Relaxed structures: Rh4AuIn3

In Rh4AuIn3, every In atom was replaced by Mg, Cd, Sn or Pb. Each began in the structure of Rh4AuIn3, and the atoms and the lattice relaxed within its symmetry.

Rh4AuIn3 (P4/mmm), relaxed in PBEsol (VASP):
{"group": "P4/mmm", "cell": {"a": 4.488, "c": 6.347}, "sites": [["Au", "1a", 0, 0, 0], ["In", "1b", 0, 0, 0.5], ["In", "1c", 0.5, 0.5, 0], ["In", "1d", 0.5, 0.5, 0.5], ["Rh", "4i", 0, 0.5, 0.2526]]}

Rh4AuIn3 (P4/mmm), relaxed in BEEF-vdW (VASP):
{"group": "P4/mmm", "cell": {"a": 4.581, "c": 6.498}, "sites": [["Au", "1a", 0, 0, 0], ["In", "1b", 0, 0, 0.5], ["In", "1c", 0.5, 0.5, 0], ["In", "1d", 0.5, 0.5, 0.5], ["Rh", "4i", 0, 0.5, 0.2545]]}

Rh4AuMg3 (P4/mmm), relaxed in PBEsol (VASP):
{"group": "P4/mmm", "cell": {"a": 4.399, "c": 6.12}, "sites": [["Au", "1a", 0, 0, 0], ["Mg", "1b", 0, 0, 0.5], ["Mg", "1c", 0.5, 0.5, 0], ["Mg", "1d", 0.5, 0.5, 0.5], ["Rh", "4i", 0, 0.5, 0.2537]]}

Rh4AuMg3 (P4/mmm), relaxed in BEEF-vdW (VASP):
{"group": "P4/mmm", "cell": {"a": 4.459, "c": 6.33}, "sites": [["Au", "1a", 0, 0, 0], ["Mg", "1b", 0, 0, 0.5], ["Mg", "1c", 0.5, 0.5, 0], ["Mg", "1d", 0.5, 0.5, 0.5], ["Rh", "4i", 0, 0.5, 0.2583]]}

Rh4AuCd3 (P4/mmm), unstable to distortion according to a learned potential, relaxed in PBEsol (VASP):
{"group": "P4/mmm", "cell": {"a": 4.49, "c": 6.29}, "sites": [["Au", "1a", 0, 0, 0], ["Cd", "1b", 0, 0, 0.5], ["Cd", "1c", 0.5, 0.5, 0], ["Cd", "1d", 0.5, 0.5, 0.5], ["Rh", "4i", 0, 0.5, 0.2457]]}

Rh4AuCd3 (P4/mmm), unstable to distortion according to a learned potential, relaxed in BEEF-vdW (VASP):
{"group": "P4/mmm", "cell": {"a": 4.597, "c": 6.478}, "sites": [["Au", "1a", 0, 0, 0], ["Cd", "1b", 0, 0, 0.5], ["Cd", "1c", 0.5, 0.5, 0], ["Cd", "1d", 0.5, 0.5, 0.5], ["Rh", "4i", 0, 0.5, 0.247]]}

Rh4AuSn3 (P4/mmm), relaxed in PBEsol (VASP):
{"group": "P4/mmm", "cell": {"a": 4.314, "c": 6.971}, "sites": [["Au", "1a", 0, 0, 0], ["Rh", "4i", 0, 0.5, 0.2607], ["Sn", "1b", 0, 0, 0.5], ["Sn", "1c", 0.5, 0.5, 0], ["Sn", "1d", 0.5, 0.5, 0.5]]}

Rh4AuSn3 (P4/mmm), relaxed in BEEF-vdW (VASP):
{"group": "P4/mmm", "cell": {"a": 4.419, "c": 7.061}, "sites": [["Au", "1a", 0, 0, 0], ["Rh", "4i", 0, 0.5, 0.263], ["Sn", "1b", 0, 0, 0.5], ["Sn", "1c", 0.5, 0.5, 0], ["Sn", "1d", 0.5, 0.5, 0.5]]}

Rh4AuPb3 (P4/mmm), relaxed in PBEsol (VASP):
{"group": "P4/mmm", "cell": {"a": 4.454, "c": 7.011}, "sites": [["Au", "1a", 0, 0, 0], ["Pb", "1b", 0, 0, 0.5], ["Pb", "1c", 0.5, 0.5, 0], ["Pb", "1d", 0.5, 0.5, 0.5], ["Rh", "4i", 0, 0.5, 0.2474]]}

Rh4AuPb3 (P4/mmm), relaxed in BEEF-vdW (VASP):
{"group": "P4/mmm", "cell": {"a": 4.575, "c": 7.16}, "sites": [["Au", "1a", 0, 0, 0], ["Pb", "1b", 0, 0, 0.5], ["Pb", "1c", 0.5, 0.5, 0], ["Pb", "1d", 0.5, 0.5, 0.5], ["Rh", "4i", 0, 0.5, 0.2486]]}

Rh4AuCd3 (P4/mmm), held on the lattice of Rh4AuIn3, relaxed in r2SCAN (VASP):
{"group": "P4/mmm", "cell": {"a": 4.514, "c": 6.402}, "sites": [["Au", "1a", 0, 0, 0], ["Cd", "1b", 0, 0, 0.5], ["Cd", "1c", 0.5, 0.5, 0], ["Cd", "1d", 0.5, 0.5, 0.5], ["Rh", "4i", 0, 0.5, 0.2467]]}

Rh4AuCd3 (P4/mmm), held on the lattice of Rh4AuIn3, relaxed in PBEsol (VASP):
{"group": "P4/mmm", "cell": {"a": 4.488, "c": 6.347}, "sites": [["Au", "1a", 0, 0, 0], ["Cd", "1b", 0, 0, 0.5], ["Cd", "1c", 0.5, 0.5, 0], ["Cd", "1d", 0.5, 0.5, 0.5], ["Rh", "4i", 0, 0.5, 0.2456]]}

Rh4AuCd3 (P4/mmm), held on the lattice of Rh4AuIn3, relaxed in BEEF-vdW (VASP):
{"group": "P4/mmm", "cell": {"a": 4.581, "c": 6.498}, "sites": [["Au", "1a", 0, 0, 0], ["Cd", "1b", 0, 0, 0.5], ["Cd", "1c", 0.5, 0.5, 0], ["Cd", "1d", 0.5, 0.5, 0.5], ["Rh", "4i", 0, 0.5, 0.2472]]}
